Relaxed structures: Zn2AsBr

In Zn2AsBr, every As atom was replaced by P, Sb or Bi. Each began in the structure of Zn2AsBr, and the atoms and the lattice relaxed within its symmetry.

Zn2SbBr (R3m), held on the lattice of Zn2AsBr, relaxed in PBE+D3(BJ) (VASP):
{"group": "R3m", "cell": {"a": 4.128, "c": 20.354}, "sites": [["Br", "3a", 0, 0, 0.8791], ["Sb", "3a", 0, 0, 0.3696], ["Zn", "3a", 0, 0, 0.0093], ["Zn", "3a", 0, 0, 0.492]]}
